Trigonal Hf2SnS6 from first principles

The starting structure is that of HfS2 (P-3m1), with 1/3 of the Hf replaced by Sn in one ordered arrangement.

Structure relaxed by HSE06+D3 in the program VASP. Relaxed separately: r2SCAN+D3(BJ) (our DFT code) and the machine-learned potential PET-OMat-S+D3(BJ).

Computing times, on virtual CPUs of a shared Intel Xeon server
Method | k-points | One run
HSE06+D3 (VASP) | 3×3×3 | not given
r2SCAN+D3(BJ) (our DFT code) | 5×5×4 | 47 s on 1 CPU
TM (VASP) | 5×5×4 | not given
GLLB-SC (GPAW) | 5×5×4 | not given
r2SCAN+rVV10 (VASP) | 5×5×4 | not given
HSE12s (VASP) | 3×3×3 | not given
PET-OMat-S+D3(BJ) | n/a | under 1 s on 1 CPU
One run is the wall time to compute the 9-atom cell from scratch, at fixed geometry with those k-points, plus any analysis of its bands, orbitals and charges, which differs between methods. Semilocal runs correct the energies, forces and stresses of HSE06+D3 (VASP) and HSE12s (VASP) for a coarse k-mesh, and a single run's time leaves them out.

The formation energy's elemental references include the S8 molecule. HSE06+D3 (VASP): In tests on layered crystals, this functional mostly had a layer's own lattice within 1%, but put the layers 2 to 3% too far apart. The HSE06+D3 k-mesh is coarse, which can put its gap about 0.05 eV off.

Band gap (eV): HSE06+D3 gives 1.48, r2SCAN+D3(BJ) gives 0.78
Formation energy (eV/atom): r2SCAN+D3(BJ) gives −1.404, PET-OMat-S+D3(BJ) gives −1.262
Volume per atom (Å³): HSE06+D3 gives 23.20, r2SCAN+D3(BJ) gives 22.82, PET-OMat-S+D3(BJ) gives 22.03
Bulk modulus (GPa): PET-OMat-S+D3(BJ) gives 41
Harmonic-mean electron mass (m_e): HSE06+D3 gives 0.518, r2SCAN+D3(BJ) gives 0.525
Harmonic-mean hole mass (m_e): HSE06+D3 gives 0.86, r2SCAN+D3(BJ) gives 0.86

In HSE06+D3 the gap is indirect. rVV10 in our DFT code disagrees on the band gap, giving 0.20 eV.

At 0 K, rVV10 in our DFT code finds no imaginary vibration at the zone centre.

The crystal is trigonal (P-31m). Its primitive cell in extended XYZ format, in Å:
9
Lattice="6.2943 0 0 -3.1472 5.451 0 0 0 6.0855" pbc="T T T"
S 1.055 1.828 4.641
S -1.055 1.828 1.444
S -2.092 3.624 4.641
S 2.092 3.624 1.444
S 4.184 0 4.641
S 2.11 0 1.444
Sn 0 0 0
Hf 3.147 1.817 0
Hf 0 3.634 0

Hf has 6 S at 2.54 Å; Sn has 6 S at 2.56 Å.